Relaxed structures: WMoSe4

One point defect at a time was put into WMoSe4: W-on-Se antisite (site 4 of 4); Mo-on-W antisite; Se interstitial. The perfect cell has 24 atoms. Its lattice was held, and the atoms relaxed.

WMoSe4 (C2/m), relaxed in r2SCAN+rVV10 (VASP):
{"group": "C2/m", "cell": {"a": 26.877, "b": 3.308, "c": 5.731, "beta": 102.31}, "sites": [["Mo", "4i", 0.125, 0, 0.7929], ["Se", "4i", 0.0616, 0.5, 0.8952], ["Se", "4i", 0.0618, 0, 0.3951], ["Se", "4i", 0.1883, 0, 0.5216], ["Se", "4i", 0.1884, 0.5, 0.022], ["W", "4i", 0.125, 0.5, 0.2906]]}

WMoSe4 (C2/m), relaxed in rev-vdW-DF2 (VASP):
{"group": "C2/m", "cell": {"a": 26.723, "b": 3.303, "c": 5.723, "beta": 102.36}, "sites": [["Mo", "4i", 0.125, 0, 0.7927], ["Se", "4i", 0.0606, 0.5, 0.8939], ["Se", "4i", 0.0606, 0, 0.3943], ["Se", "4i", 0.1894, 0, 0.5231], ["Se", "4i", 0.1895, 0.5, 0.0227], ["W", "4i", 0.125, 0.5, 0.2908]]}

A neutral W-on-Se antisite (site 4 of 4) in WMoSe4 (C2/m), 24-atom cell, relaxed in r2SCAN+rVV10 (VASP):
24
Lattice="0 6.6156 0 1.1741 3.3078 -5.6093 -12.2643 -1.6539 -5.4941" pbc="T T T"
Se -9.649 3.314 -9.817
Se -9.649 6.61 -9.814
Mo -8.224 1.656 -8.545
Mo -8.199 4.96 -8.536
Se -3.535 4.961 -7.561
W -3.619 8.269 -7.633
Se -10.234 1.653 -7
Se -10.23 4.963 -7.008
Se -6.976 1.655 -6.339
Se -6.973 4.961 -6.322
W -8.794 -0.005 -5.723
W -8.797 3.312 -5.724
W -2.286 8.271 -5.473
W -2.269 4.962 -5.373
Se -4.11 3.323 -4.798
Se -4.11 6.603 -4.801
Se -0.852 3.312 -4.096
Se -0.854 6.613 -4.096
Se -7.554 -0.018 -3.51
Se -7.557 3.326 -3.511
Mo -2.911 3.4 -2.509
Mo -2.912 6.521 -2.511
Se -1.428 1.653 -1.28
Se -1.358 4.962 -1.259

A neutral W-on-Se antisite (site 4 of 4) in WMoSe4 (C2/m), 24-atom cell, relaxed in rev-vdW-DF2 (VASP):
24
Lattice="0 6.6065 0 1.1727 3.3033 -5.6012 -12.1888 -1.6516 -5.4736" pbc="T T T"
Se -9.614 3.309 -9.798
Se -9.614 6.6 -9.796
Mo -8.171 1.653 -8.526
Mo -8.145 4.952 -8.517
W -3.629 8.258 -7.628
Se -3.534 4.956 -7.545
Se -10.199 1.65 -6.99
Se -10.194 4.956 -6.998
Se -6.9 1.652 -6.322
Se -6.898 4.953 -6.303
W -8.738 -0.005 -5.709
W -8.741 3.307 -5.71
W -2.268 8.26 -5.464
W -2.246 4.955 -5.358
Se -4.11 3.322 -4.786
Se -4.11 6.591 -4.789
Se -0.815 3.303 -4.076
Se -0.817 6.608 -4.077
Se -7.481 -0.02 -3.492
Se -7.484 3.322 -3.492
Mo -2.887 3.393 -2.499
Mo -2.888 6.516 -2.5
Se -1.387 1.651 -1.273
Se -1.321 4.956 -1.251

A neutral Mo-on-W antisite in WMoSe4 (C2/m), 24-atom cell, relaxed in r2SCAN+rVV10 (VASP):
24
Lattice="0 6.6156 0 1.1741 3.3078 -5.6093 -12.2643 -1.6539 -5.4941" pbc="T T T"
Se -9.698 3.307 -9.838
Se -9.701 6.615 -9.838
Mo -8.268 1.648 -8.565
Mo -8.268 4.966 -8.565
Se -3.473 4.963 -7.556
Se -3.473 8.27 -7.556
Se -10.285 1.652 -7.032
Se -10.285 4.962 -7.032
Se -7.034 1.652 -6.352
Se -7.034 4.962 -6.352
W -8.855 -0.001 -5.757
Mo -8.857 3.307 -5.752
W -2.233 4.962 -5.353
W -2.233 8.27 -5.353
Se -4.056 3.309 -4.752
Se -4.056 6.616 -4.752
Se -0.804 3.308 -4.071
Se -0.804 6.616 -4.071
Se -7.621 -0.001 -3.549
Se -7.619 3.307 -3.547
Mo -2.823 3.309 -2.535
Mo -2.823 6.616 -2.535
Se -1.388 1.655 -1.264
Se -1.388 4.962 -1.264

A neutral Mo-on-W antisite in WMoSe4 (C2/m), 24-atom cell, relaxed in rev-vdW-DF2 (VASP):
24
Lattice="0 6.6065 0 1.1727 3.3033 -5.6012 -12.1888 -1.6516 -5.4736" pbc="T T T"
Se -9.661 3.303 -9.817
Se -9.662 6.606 -9.818
Mo -8.213 1.647 -8.543
Mo -8.213 4.959 -8.543
Se -3.472 4.955 -7.548
Se -3.473 8.258 -7.548
Se -10.247 1.652 -7.017
Se -10.247 4.954 -7.017
Se -6.96 1.652 -6.33
Se -6.96 4.954 -6.33
W -8.799 0 -5.739
Mo -8.8 3.303 -5.735
W -2.216 4.955 -5.341
W -2.216 8.259 -5.341
Se -4.058 3.304 -4.745
Se -4.058 6.607 -4.745
Se -0.767 3.303 -4.056
Se -0.768 6.607 -4.056
Se -7.547 0 -3.527
Se -7.546 3.303 -3.528
Mo -2.804 3.304 -2.529
Mo -2.804 6.607 -2.529
Se -1.351 1.652 -1.257
Se -1.352 4.955 -1.257

A neutral Se interstitial in WMoSe4 (C2/m), 24-atom cell, relaxed in r2SCAN+rVV10 (VASP) (doubtful: the cells may differ in a second way, such as a distortion that only some of them made, so their differences needn't come from the stated change):
{"group": "P-1", "cell": {"a": 6.616, "b": 6.617, "c": 13.54, "alpha": 75.86, "beta": 82.98, "gamma": 60.01}, "sites": [["Mo", "2i", 0.0016, 0.8923, 0.2262], ["Mo", "2i", 0.4946, 0.1169, 0.7703], ["Se", "1g", 0, 0.5, 0.5], ["Se", "2i", 0.1705, 0.9865, 0.3566], ["Se", "2i", 0.1714, 0.6125, 0.1024], ["Se", "2i", 0.1751, 0.1106, 0.1026], ["Se", "2i", 0.1793, 0.4904, 0.3392], ["Se", "2i", 0.3274, 0.5173, 0.6456], ["Se", "2i", 0.3276, 0.8906, 0.8986], ["Se", "2i", 0.3277, 0.0098, 0.6453], ["Se", "2i", 0.328, 0.3831, 0.8987], ["W", "2i", 0.0023, 0.3786, 0.2259], ["W", "2i", 0.4841, 0.6206, 0.7766]]}

A neutral Se interstitial in WMoSe4 (C2/m), 24-atom cell, relaxed in rev-vdW-DF2 (VASP) (doubtful: the cells may differ in a second way, such as a distortion that only some of them made, so their differences needn't come from the stated change):
{"group": "P-1", "cell": {"a": 6.607, "b": 6.608, "c": 13.463, "alpha": 75.8, "beta": 82.95, "gamma": 60.01}, "sites": [["Mo", "2i", 0.0046, 0.8914, 0.2257], ["Mo", "2i", 0.4913, 0.1185, 0.7705], ["Se", "1g", 0, 0.5, 0.5], ["Se", "2i", 0.1738, 0.9836, 0.3586], ["Se", "2i", 0.1747, 0.6122, 0.1001], ["Se", "2i", 0.1782, 0.1099, 0.1003], ["Se", "2i", 0.1855, 0.4876, 0.3391], ["Se", "2i", 0.3236, 0.0132, 0.6433], ["Se", "2i", 0.3237, 0.5197, 0.6435], ["Se", "2i", 0.3241, 0.8919, 0.9012], ["Se", "2i", 0.3249, 0.3824, 0.9015], ["W", "2i", 0.0051, 0.3771, 0.2254], ["W", "2i", 0.4785, 0.6227, 0.7775]]}
